Computed properties of CaRuAs (P-6m2)

This crystal was derived from CaIrAs (P-6m2) by replacing Ir by Ru.

Method
The geometry is from r2SCAN (our DFT code, 500 eV cutoff) under symmetry constraints. Values from PBEsol (our DFT code) follow a separate relaxation.

Computing times, on virtual CPUs of a shared AMD EPYC server
Method | k-points | One run
r2SCAN (our DFT code) | 11×11×9 | 33 s on 1 CPU
PBEsol (our DFT code) | 11×11×9 | 21 s on 1 CPU
MS2 (VASP) | 11×11×9 | not given
rMS-RPBEl (VASP) | 11×11×9 | not given
HSE06 (our DFT code) | 9×9×7 | 33 s on 4 CPUs
RPA@r2SCAN (VASP) | n/a | not given
PBEsol+DMFT (w2dynamics) | 18×18×14 | not given
One run is the wall time to compute the 3-atom cell from scratch, at fixed geometry with those k-points, plus any analysis of its bands, orbitals and charges, which differs between methods. The RPA's time for a cell covers about twenty starts of its program, on the primitive cell and several k-meshes, which count as one run. DMFT's k-points and times are for primitive cells, which can have fewer atoms, and one run covers its bands and all the iterations of its loop.

The plasma energy is the unscreened one, from the bands' slopes on the Fermi surface, which was sampled on a fine grid of its own, and not on the k-mesh. It is not the plasmon's energy, which is shifted by transitions between bands. Among metals that have been measured, Drude fits to optical data mostly come within 10% of such values for simple and noble metals. They are up to about 40% lower for transition metals and their compounds, and lower still for strongly correlated ones. The mean over directions is a root mean square, and can be far from the value in any one direction: here the values in the basal plane and along c differ by a factor of up to 2.4. The product ρλ of resistivity and mean free path follows from the Fermi surface alone, which was sampled on a fine grid of its own, and not on the k-mesh. It assumes one mean free path λ for all electrons, and gives neither ρ nor λ by itself. The smaller it is, the less resistivity a thin film's or wire's surfaces add. As a guide to real films it is rough: among metals that have been measured, fits to resistivity against thickness match it for some, and are larger for most, at times tenfold. The mean over directions is a harmonic one, and can be far from the value in any one direction: here the values in the basal plane and along c differ by a factor of up to 3.7.

Structure
The crystal is hexagonal (P-6m2). Its primitive cell in fractional coordinates:
a, b, c = 4.096, 4.096, 4.391 Å; α, β, γ = 90°, 90°, 120°
Ca 0 0 0
As 0.6667 0.3333 0.5
Ru 0.3333 0.6667 0.5

Stability
At 0 K, PBEsol finds an imaginary vibration in a supercell of 144 atoms, which may only come from too few k-points. The RPA's numerical error is about 5 meV per atom in a crystal with a clear gap and 15 in one without, or at times three times that, so it doesn't resolve smaller differences. In RPA@r2SCAN (VASP), at the r2SCAN geometry, this crystal's formation energy from the elements is −0.442 eV/atom.

Properties
Property | r2SCAN | PBEsol
Formation energy (eV/atom) | −0.569 | −0.440
Volume per atom (Å³) | 21.26 | 20.72
Drude plasma energy (mean over directions), in eV | 5.12 | 4.80
Resistivity times mean free path, ρλ (mean over directions), in 10⁻¹⁶ Ω m² | 10.1 | 10.7

It has no band gap in r2SCAN, and the states at the Fermi level are mainly Ru d and As p. It has none in HSE06 either. Dynamical mean-field theory (PBEsol+DMFT in w2dynamics; U = 4.7 eV and J = 0.62 eV on Ru d; a static U of 2 eV on As p) describes the paramagnet at 600 K. Such results depend on U and J, and some true Mott insulators stay metals. The paramagnet is a Fermi liquid. It has a mass enhancement of 1.2 and no large unscreened d moment.